Relaxed structures: GeSi2N4

One point defect at a time was put into GeSi2N4: Si vacancy (site 2 of 2); Si interstitial. The perfect cell has 28 atoms. Its lattice was held, and the atoms relaxed.

A neutral Si vacancy (site 2 of 2) in GeSi2N4 (P21/m), 28-atom cell, spin-polarized, relaxed in PBEsol (VASP):
27
Lattice="0 -5.9298 0 7.7987 0 0.0177 -3.884 2.9649 6.697" pbc="T T T"
N 5.354 -5.561 0.163
N 5.354 -2.3 0.163
Si 5.293 -0.965 1.205
Si 2.245 -3.93 1.496
Si 2.263 -0.965 1.511
N 1.438 -2.443 1.929
N 1.438 0.513 1.929
N 3.798 -3.93 2.235
N -1.14 -0.965 2.232
N 3.868 -0.965 2.211
N -1.237 -3.93 2.299
Ge -0.257 -2.472 2.698
Ge -0.257 0.541 2.698
Ge 4.226 -3.93 3.986
Ge 4.149 -0.965 4.042
N 0.046 -2.432 4.52
N 0.046 0.501 4.52
N 5.056 -2.439 4.579
N 5.056 0.508 4.579
N 2.448 -0.965 4.731
N 2.487 1.999 4.682
Si 1.643 -2.452 5.177
Si 1.643 0.521 5.177
Si -1.325 -2.446 5.564
Si -1.325 0.516 5.564
N -1.394 -0.965 6.484
N -1.389 1.999 6.488

A neutral Si interstitial in GeSi2N4 (P21/m), 28-atom cell, relaxed in PBEsol (VASP):
29
Lattice="0 -5.9298 0 7.7987 0 0.0177 -3.884 2.9649 6.697" pbc="T T T"
N 5.259 -5.402 0.221
N 5.289 -2.364 0.273
Ge 7.545 0.096 0.321
Si 5.379 -3.858 1.229
Si 5.198 -0.913 1.25
N -0.732 -4.263 1.541
Si 2.248 -3.846 1.683
Si 2.25 -0.973 1.703
N 3.929 -3.903 2.236
N 1.401 -2.402 2.166
N -1.088 -0.739 2.165
N 1.469 0.532 2.161
N 3.873 -0.935 2.325
Ge -0.592 -2.492 2.804
Si -0.189 0.596 2.808
Ge 4.13 -3.82 4.046
Ge 4.102 -0.858 4.137
N -0.056 0.671 4.538
N -0.077 -2.239 4.627
N 2.364 -3.837 4.693
N 4.974 -2.341 4.72
N 4.986 0.633 4.676
N 2.388 -0.873 4.827
Si 1.513 -2.359 5.151
Si 1.568 0.623 5.226
Si -1.381 -2.348 5.706
Si -1.404 0.613 5.672
N -1.471 -0.867 6.627
N -1.39 2.079 6.639
